Relaxed structures: HfZr3NbN5

One point defect at a time was put into HfZr3NbN5: Zr vacancy (site 1 of 3); B interstitial. The perfect cell has 30 atoms. Its lattice was held, and the atoms relaxed.

HfZr3NbN5 (R3m), relaxed in r2SCAN+D3(BJ)-ATM:
{"group": "R3m", "cell": {"a": 3.205, "c": 39.174}, "sites": [["Hf", "3a", 0, 0, 0.9003], ["N", "3a", 0, 0, 0.0012], ["N", "3a", 0, 0, 0.2016], ["N", "3a", 0, 0, 0.3985], ["N", "3a", 0, 0, 0.5999], ["N", "3a", 0, 0, 0.7987], ["Nb", "3a", 0, 0, 0.6996], ["Zr", "3a", 0, 0, 0.0984], ["Zr", "3a", 0, 0, 0.3018], ["Zr", "3a", 0, 0, 0.4998]]}

A neutral Zr vacancy (site 1 of 3) in HfZr3NbN5 (R3m), 30-atom cell, relaxed in r2SCAN:
29
Lattice="0 -5.5617 0 -4.8166 -2.7809 0 -1.6055 -0.927 -13.085" pbc="T T T"
N -4.815 -6.547 -13.026
N -1.656 -6.458 -13.026
N -3.156 -3.676 -13.022
Nb -6.25 -5.462 -11.858
Nb -3.377 -5.464 -11.855
Nb -4.814 -2.973 -11.855
N -3.208 -7.413 -10.59
N -1.602 -4.633 -10.59
N -4.823 -4.638 -10.432
Zr -4.815 -6.511 -9.183
Zr -1.624 -6.477 -9.183
Zr -3.197 -3.699 -9.208
N -4.817 -8.333 -7.901
N -3.203 -5.567 -7.901
N -1.615 -2.786 -7.902
Zr -4.804 -4.627 -6.561
Zr -1.62 -4.63 -6.539
Zr -3.214 -1.869 -6.539
N -3.211 -3.708 -5.158
N -4.818 -6.492 -5.139
N -1.609 -6.488 -5.139
Hf -3.21 -5.514 -3.869
Hf -4.774 -2.804 -3.869
Hf -1.647 -2.805 -3.871
N -3.212 -7.336 -2.651
N -4.889 -4.677 -2.653
N -1.537 -4.675 -2.651
Zr -4.816 -6.489 -1.246
Zr -1.606 -6.488 -1.246

A neutral Zr vacancy (site 1 of 3) in HfZr3NbN5 (R3m), 30-atom cell, relaxed in PBEsol:
29
Lattice="0 -5.5212 0 -4.7815 -2.7606 0 -1.5938 -0.9202 -12.9981" pbc="T T T"
N -4.781 -6.476 -12.931
N -1.623 -6.424 -12.931
N -3.152 -3.66 -12.924
Nb -3.311 -5.451 -11.761
Nb -4.782 -2.903 -11.761
Nb -1.465 -2.686 -11.76
N -3.185 -7.358 -10.53
N -1.589 -4.601 -10.53
N -4.786 -4.603 -10.392
Zr -3.174 -3.673 -9.161
Zr -4.779 -6.46 -9.14
Zr -1.609 -6.43 -9.14
N -4.781 -8.274 -7.844
N -3.18 -5.525 -7.844
N -1.601 -2.765 -7.847
Zr -4.772 -4.596 -6.516
Zr -1.605 -4.596 -6.497
Zr -3.189 -1.853 -6.497
N -4.783 -6.445 -5.119
N -1.598 -6.441 -5.119
N -3.187 -3.68 -5.143
Hf -3.187 -5.474 -3.839
Hf -4.74 -2.784 -3.839
Hf -1.637 -2.785 -3.839
N -3.188 -7.294 -2.622
N -4.844 -4.637 -2.626
N -1.535 -4.636 -2.622
Zr -4.781 -6.442 -1.231
Zr -1.595 -6.441 -1.231

A neutral Zr vacancy (site 1 of 3) in HfZr3NbN5 (R3m), 30-atom cell, relaxed in r2SCAN+D3(BJ)-ATM:
29
Lattice="0 -5.5508 0 -4.8071 -2.7754 0 -1.6024 -0.9251 -13.0579" pbc="T T T"
N -4.806 -6.532 -12.999
N -1.65 -6.447 -12.999
N -3.152 -3.67 -12.996
Nb -6.241 -5.454 -11.832
Nb -3.366 -5.455 -11.829
Nb -4.805 -2.963 -11.829
N -3.202 -7.399 -10.57
N -1.599 -4.624 -10.57
N -4.813 -4.629 -10.411
Zr -4.806 -6.498 -9.167
Zr -1.621 -6.464 -9.167
Zr -3.19 -3.692 -9.191
N -4.808 -8.317 -7.884
N -3.197 -5.556 -7.884
N -1.611 -2.781 -7.886
Zr -4.795 -4.619 -6.548
Zr -1.616 -4.62 -6.526
Zr -3.207 -1.865 -6.526
N -4.808 -6.479 -5.129
N -1.606 -6.475 -5.129
N -3.204 -3.7 -5.149
Hf -3.204 -5.503 -3.86
Hf -4.765 -2.799 -3.86
Hf -1.644 -2.8 -3.861
N -3.205 -7.323 -2.643
N -4.877 -4.666 -2.645
N -1.536 -4.665 -2.643
Zr -4.806 -6.477 -1.242
Zr -1.603 -6.475 -1.242

A neutral B interstitial in HfZr3NbN5 (R3m), 30-atom cell, relaxed in r2SCAN:
31
Lattice="0 -5.5617 0 -4.8166 -2.7809 0 -1.6055 -0.927 -13.085" pbc="T T T"
N -4.737 -6.344 -13.015
N -6.257 -3.711 -13.015
N -3.125 -3.658 -12.723
Nb -1.496 -2.718 -11.788
Nb -4.797 -8.257 -11.724
Nb -3.127 -5.588 -11.724
N -4.766 -4.606 -10.508
N -1.554 -4.595 -10.491
N -3.151 -1.829 -10.491
Zr -3.16 -3.679 -9.266
Zr -4.774 -6.472 -9.189
Zr -1.57 -6.46 -9.189
N -3.19 -5.533 -7.94
N -4.781 -2.777 -7.94
N -1.6 -2.778 -7.91
Zr -3.232 -7.409 -6.62
Zr -1.61 -4.657 -6.62
Zr -4.792 -4.62 -6.639
N -4.836 -6.488 -5.29
N -3.222 -3.714 -5.276
N -1.615 -0.944 -5.29
Hf -1.636 -2.799 -4.063
Hf -4.845 -8.339 -3.977
Hf -3.222 -5.588 -3.977
N -3.377 -7.351 -2.775
N -1.632 -4.811 -2.775
B -4.792 -4.621 -2.606
N -1.167 -2.527 -2.082
Zr -2.953 -3.559 -1.342
Zr -4.618 -6.496 -1.136
Zr -1.513 -6.313 -1.136

A neutral B interstitial in HfZr3NbN5 (R3m), 30-atom cell, relaxed in PBEsol:
31
Lattice="0 -5.5212 0 -4.7815 -2.7606 0 -1.5938 -0.9202 -12.9981" pbc="T T T"
N -4.709 -6.307 -12.914
N -6.223 -3.686 -12.914
N -3.112 -3.637 -12.661
Nb -1.493 -2.702 -11.7
Nb -4.758 -8.209 -11.637
Nb -3.112 -5.537 -11.637
N -4.725 -4.569 -10.444
N -1.551 -4.561 -10.432
N -3.132 -1.823 -10.432
Zr -3.137 -3.651 -9.189
Zr -4.743 -6.423 -9.141
Zr -1.559 -6.417 -9.142
N -3.164 -5.498 -7.885
N -4.75 -2.752 -7.885
N -1.583 -2.754 -7.86
Zr -3.199 -7.351 -6.574
Zr -4.761 -4.589 -6.593
Zr -1.591 -4.616 -6.574
N -4.792 -6.438 -5.26
N -3.201 -3.688 -5.256
N -1.596 -0.931 -5.26
Hf -4.802 -8.267 -3.959
Hf -3.185 -5.546 -3.959
Hf -1.628 -2.78 -4.045
N -3.334 -7.291 -2.737
N -1.606 -4.763 -2.738
B -4.76 -4.589 -2.582
N -1.163 -2.512 -2.07
Zr -2.936 -3.536 -1.33
Zr -4.591 -6.463 -1.126
Zr -1.517 -6.266 -1.126

A neutral B interstitial in HfZr3NbN5 (R3m), 30-atom cell, relaxed in r2SCAN+D3(BJ)-ATM:
31
Lattice="0 -5.5508 0 -4.8071 -2.7754 0 -1.6024 -0.9251 -13.0579" pbc="T T T"
N -4.729 -6.331 -12.987
N -6.245 -3.706 -12.987
N -3.121 -3.652 -12.699
Nb -1.495 -2.713 -11.762
Nb -4.788 -8.24 -11.701
Nb -3.121 -5.577 -11.701
N -4.756 -4.596 -10.486
N -1.551 -4.586 -10.469
N -3.145 -1.826 -10.469
Zr -4.765 -6.458 -9.171
Zr -1.566 -6.448 -9.171
Zr -3.155 -3.672 -9.245
N -3.184 -5.522 -7.924
N -4.772 -2.771 -7.924
N -1.597 -2.772 -7.894
Zr -3.224 -7.393 -6.607
Zr -4.783 -4.612 -6.624
Zr -1.605 -4.647 -6.607
N -4.825 -6.475 -5.279
N -3.215 -3.707 -5.267
N -1.611 -0.941 -5.279
Hf -1.633 -2.793 -4.055
Hf -4.834 -8.322 -3.97
Hf -3.215 -5.576 -3.97
N -3.368 -7.336 -2.767
N -1.628 -4.8 -2.767
B -4.782 -4.611 -2.6
N -1.165 -2.523 -2.077
Zr -2.949 -3.553 -1.338
Zr -4.61 -6.486 -1.133
Zr -1.512 -6.3 -1.133
